Computed properties of Au2InSn (Pmmn)

The starting structure is a calculated one from the Alexandria database (agm002341582).

VASP relaxed the cell in PBEsol, with PBE PAW potentials (In_d, Sn_d, Au), a 450 eV cutoff, Gaussian smearing of 0.1 eV. A copy was also relaxed with the machine-learned potential MACE-MPA-0, r2SCAN (VASP) and r2SCAN-L (VASP).

Computing times, on virtual CPUs of a shared Intel Xeon server
Method | k-points | One run
PBEsol (VASP) | 9×7×5 | 3 min on 1 CPU
r2SCAN (VASP) | 9×7×5 | 3.5 min on 4 CPUs
r2SCAN-L (VASP) | 9×7×5 | 1.7 min on 4 CPUs
OFR2 (VASP) | 9×7×5 | 2.7 min on 2 CPUs
HSE06 (VASP) | 8×6×4 | 24 min on 16 CPUs
RPA@r2SCAN (VASP) | n/a | 5.6 h on 16 CPUs
MACE-MPA-0 | n/a | under 1 s on 1 CPU
One run is the wall time to compute the 8-atom cell from scratch, at fixed geometry with those k-points, plus any analysis of its bands, orbitals and charges, which differs between methods. HSE06 (VASP) takes its exact exchange from every second k-point along each axis. The RPA's time for a cell covers about twenty starts of its program, on the primitive cell and several k-meshes, which count as one run.

r2SCAN-L is an orbital-free form of r2SCAN, which takes the density's Laplacian in place of the kinetic energy density. The density of states is a broadened average over interpolated bands, and can be 20% or more from the value at the Fermi level itself.

The crystal is orthorhombic (Pmmn). Its primitive cell in extended XYZ format, in Å:
8
Lattice="4.2444 0 0.0219 0 5.5958 0 -0.0383 0 7.4322" pbc="T T T"
In 3.18 1.399 0.604
In 1.026 4.197 6.85
Sn 1.039 1.399 4.342
Sn 3.167 4.197 3.112
Au 1.051 0.008 1.868
Au 3.155 5.588 5.587
Au 3.155 2.806 5.587
Au 1.051 2.79 1.868

Property | PBEsol | MACE-MPA-0 | r2SCAN | r2SCAN-L
Formation energy (eV/atom) | −0.228 | −0.210 | −0.218 | −0.175
Volume per atom (Å³) | 22.07 | 23.57 | 22.56 | 23.18
Bulk modulus (GPa) | n/a | 68 | n/a | n/a
Density of states at E_F (states/eV per atom) | 0.32 | n/a | 0.31 | 0.33

It has no band gap in PBEsol. It has none in HSE06 either.

At 0 K, MACE-MPA-0 finds no imaginary vibration in a supercell of 32 atoms. The RPA's numerical error is about 5 meV per atom in a crystal with a clear gap and 15 in one without, or at times three times that, so it doesn't resolve smaller differences. In RPA@r2SCAN (VASP), at the PBEsol geometry and so with some strain energy, this crystal's formation energy from the elements is −0.188 eV/atom, and another structure, of space group R-3m, lies 80 meV/atom higher.